Relaxed structures: Sc5Hf3N8

In Sc5Hf3N8, one N atom in 16 (next to 3 Hf and 3 Sc) was replaced by O, S or As. All runs used one cell of 32 atoms, in which the atoms and the lattice relaxed.

O substituting for N (next to 3 Hf and 3 Sc) in Sc5Hf3N8 (R-3m), 1 in 16, relaxed in r2SCAN:
{"group": "R3m", "cell": {"a": 6.371, "c": 31.188}, "sites": [["Hf", "9b", 0.0061, 0.503, 0.5007], ["Hf", "9b", 0.1668, 0.3336, 0.3332], ["N", "3a", 0, 0, 0.3745], ["N", "3a", 0, 0, 0.6258], ["N", "3a", 0, 0, 0.874], ["N", "9b", 0.0014, 0.5007, 0.3746], ["N", "9b", 0.0043, 0.5021, 0.874], ["N", "9b", 0.168, 0.3361, 0.459], ["N", "9b", 0.1681, 0.3363, 0.9591], ["O", "3a", 0, 0, 0.1254], ["Sc", "3a", 0, 0, 0.0001], ["Sc", "3a", 0, 0, 0.2499], ["Sc", "3a", 0, 0, 0.4999], ["Sc", "3a", 0, 0, 0.75], ["Sc", "9b", 0.0005, 0.5003, 0.2502], ["Sc", "9b", 0.1693, 0.3385, 0.0826]]}

O substituting for N (next to 3 Hf and 3 Sc) in Sc5Hf3N8 (R-3m), 1 in 16, relaxed in PBEsol:
{"group": "R3m", "cell": {"a": 6.33, "c": 30.986}, "sites": [["Hf", "9b", 0.0056, 0.5028, 0.5007], ["Hf", "9b", 0.1668, 0.3335, 0.3332], ["N", "3a", 0, 0, 0.3747], ["N", "3a", 0, 0, 0.6256], ["N", "3a", 0, 0, 0.8742], ["N", "9b", 0.0009, 0.5004, 0.3747], ["N", "9b", 0.0035, 0.5018, 0.8742], ["N", "9b", 0.1678, 0.3355, 0.4589], ["N", "9b", 0.1678, 0.3357, 0.9589], ["O", "3a", 0, 0, 0.1252], ["Sc", "3a", 0, 0, 0], ["Sc", "3a", 0, 0, 0.25], ["Sc", "3a", 0, 0, 0.4999], ["Sc", "3a", 0, 0, 0.75], ["Sc", "9b", 0.0005, 0.5002, 0.2502], ["Sc", "9b", 0.1691, 0.3383, 0.0826]]}

O substituting for N (next to 3 Hf and 3 Sc) in Sc5Hf3N8 (R-3m), 1 in 16, relaxed in HSE06:
{"group": "R3m", "cell": {"a": 6.358, "c": 31.127}, "sites": [["Hf", "9b", 0.006, 0.503, 0.5007], ["Hf", "9b", 0.1668, 0.3336, 0.3332], ["N", "3a", 0, 0, 0.3747], ["N", "3a", 0, 0, 0.6256], ["N", "3a", 0, 0, 0.8743], ["N", "9b", 0.0007, 0.5003, 0.3748], ["N", "9b", 0.0036, 0.5018, 0.8742], ["N", "9b", 0.1677, 0.3354, 0.4589], ["N", "9b", 0.1679, 0.3357, 0.9589], ["O", "3a", 0, 0, 0.1252], ["Sc", "3a", 0, 0, 0], ["Sc", "3a", 0, 0, 0.2499], ["Sc", "3a", 0, 0, 0.4999], ["Sc", "3a", 0, 0, 0.75], ["Sc", "9b", 0.0005, 0.5003, 0.2501], ["Sc", "9b", 0.1693, 0.3387, 0.0826]]}

S substituting for N (next to 3 Hf and 3 Sc) in Sc5Hf3N8 (R-3m), 1 in 16, relaxed in r2SCAN:
{"group": "R3m", "cell": {"a": 6.436, "c": 31.527}, "sites": [["Hf", "9b", 0.0151, 0.5075, 0.5028], ["Hf", "9b", 0.1677, 0.3355, 0.3326], ["N", "3a", 0, 0, 0.3722], ["N", "3a", 0, 0, 0.6259], ["N", "3a", 0, 0, 0.8767], ["N", "9b", 0.0018, 0.5009, 0.8752], ["N", "9b", 0.0055, 0.5027, 0.3733], ["N", "9b", 0.1683, 0.3366, 0.9592], ["N", "9b", 0.1684, 0.3367, 0.4595], ["S", "3a", 0, 0, 0.1232], ["Sc", "3a", 0, 0, 0], ["Sc", "3a", 0, 0, 0.2502], ["Sc", "3a", 0, 0, 0.5001], ["Sc", "3a", 0, 0, 0.7503], ["Sc", "9b", 0.0021, 0.5011, 0.2507], ["Sc", "9b", 0.1766, 0.3533, 0.0805]]}

S substituting for N (next to 3 Hf and 3 Sc) in Sc5Hf3N8 (R-3m), 1 in 16, relaxed in PBEsol:
{"group": "R3m", "cell": {"a": 6.394, "c": 31.315}, "sites": [["Hf", "9b", 0.0021, 0.501, 0.0008], ["Hf", "9b", 0.174, 0.348, 0.8305], ["N", "3a", 0, 0, 0.1231], ["N", "3a", 0, 0, 0.3744], ["N", "3a", 0, 0, 0.6277], ["N", "9b", 0.0027, 0.5013, 0.3743], ["N", "9b", 0.0028, 0.5014, 0.8739], ["N", "9b", 0.1674, 0.3348, 0.458], ["N", "9b", 0.169, 0.338, 0.9598], ["S", "3a", 0, 0, 0.877], ["Sc", "3a", 0, 0, 0], ["Sc", "3a", 0, 0, 0.2497], ["Sc", "3a", 0, 0, 0.4999], ["Sc", "3a", 0, 0, 0.7498], ["Sc", "9b", 0.0199, 0.51, 0.2529], ["Sc", "9b", 0.1677, 0.3353, 0.0826]]}

S substituting for N (next to 3 Hf and 3 Sc) in Sc5Hf3N8 (R-3m), 1 in 16, relaxed in HSE06:
{"group": "R3m", "cell": {"a": 6.424, "c": 31.461}, "sites": [["Hf", "9b", 0.0151, 0.5076, 0.5027], ["Hf", "9b", 0.1677, 0.3355, 0.3326], ["N", "3a", 0, 0, 0.3724], ["N", "3a", 0, 0, 0.6257], ["N", "3a", 0, 0, 0.877], ["N", "9b", 0.0012, 0.5006, 0.8754], ["N", "9b", 0.0048, 0.5024, 0.3734], ["N", "9b", 0.1679, 0.3358, 0.4593], ["N", "9b", 0.1681, 0.3361, 0.9591], ["S", "3a", 0, 0, 0.1231], ["Sc", "3a", 0, 0, 0], ["Sc", "3a", 0, 0, 0.2501], ["Sc", "3a", 0, 0, 0.5001], ["Sc", "3a", 0, 0, 0.7503], ["Sc", "9b", 0.0021, 0.501, 0.2506], ["Sc", "9b", 0.1766, 0.3533, 0.0806]]}

As substituting for N (next to 3 Hf and 3 Sc) in Sc5Hf3N8 (R-3m), 1 in 16, relaxed in r2SCAN:
{"group": "R3m", "cell": {"a": 6.466, "c": 31.676}, "sites": [["As", "3a", 0, 0, 0.1224], ["Hf", "9b", 0.0156, 0.5078, 0.5034], ["Hf", "9b", 0.1682, 0.3365, 0.3323], ["N", "3a", 0, 0, 0.3713], ["N", "3a", 0, 0, 0.6258], ["N", "3a", 0, 0, 0.8773], ["N", "9b", 0.001, 0.5005, 0.8758], ["N", "9b", 0.0078, 0.5039, 0.3726], ["N", "9b", 0.1683, 0.3366, 0.9592], ["N", "9b", 0.1687, 0.3374, 0.4599], ["Sc", "3a", 0, 0, 0], ["Sc", "3a", 0, 0, 0.2503], ["Sc", "3a", 0, 0, 0.5001], ["Sc", "3a", 0, 0, 0.7506], ["Sc", "9b", 0.0028, 0.5014, 0.2509], ["Sc", "9b", 0.1784, 0.3568, 0.08]]}

As substituting for N (next to 3 Hf and 3 Sc) in Sc5Hf3N8 (R-3m), 1 in 16, relaxed in PBEsol:
{"group": "R3m", "cell": {"a": 6.422, "c": 31.462}, "sites": [["As", "3a", 0, 0, 0.8778], ["Hf", "9b", 0.0031, 0.5015, 0.001], ["Hf", "9b", 0.1745, 0.349, 0.8298], ["N", "3a", 0, 0, 0.1225], ["N", "3a", 0, 0, 0.3744], ["N", "3a", 0, 0, 0.6286], ["N", "9b", 0.0027, 0.5013, 0.3743], ["N", "9b", 0.0034, 0.5017, 0.8736], ["N", "9b", 0.167, 0.334, 0.4575], ["N", "9b", 0.1701, 0.3402, 0.9605], ["Sc", "3a", 0, 0, 0.2494], ["Sc", "3a", 0, 0, 0.4999], ["Sc", "3a", 0, 0, 0.7497], ["Sc", "3a", 0, 0, 0], ["Sc", "9b", 0.0239, 0.512, 0.2535], ["Sc", "9b", 0.1681, 0.3362, 0.0823]]}

As substituting for N (next to 3 Hf and 3 Sc) in Sc5Hf3N8 (R-3m), 1 in 16, relaxed in HSE06:
{"group": "R3m", "cell": {"a": 6.455, "c": 31.611}, "sites": [["As", "3a", 0, 0, 0.1223], ["Hf", "9b", 0.0156, 0.5078, 0.5033], ["Hf", "9b", 0.1682, 0.3365, 0.3323], ["N", "3a", 0, 0, 0.3716], ["N", "3a", 0, 0, 0.6256], ["N", "3a", 0, 0, 0.8775], ["N", "9b", 0.0004, 0.5002, 0.8759], ["N", "9b", 0.0071, 0.5036, 0.3727], ["N", "9b", 0.1681, 0.3361, 0.9591], ["N", "9b", 0.1684, 0.3367, 0.4597], ["Sc", "3a", 0, 0, 0], ["Sc", "3a", 0, 0, 0.2503], ["Sc", "3a", 0, 0, 0.5001], ["Sc", "3a", 0, 0, 0.7506], ["Sc", "9b", 0.0028, 0.5014, 0.2509], ["Sc", "9b", 0.1784, 0.3568, 0.08]]}
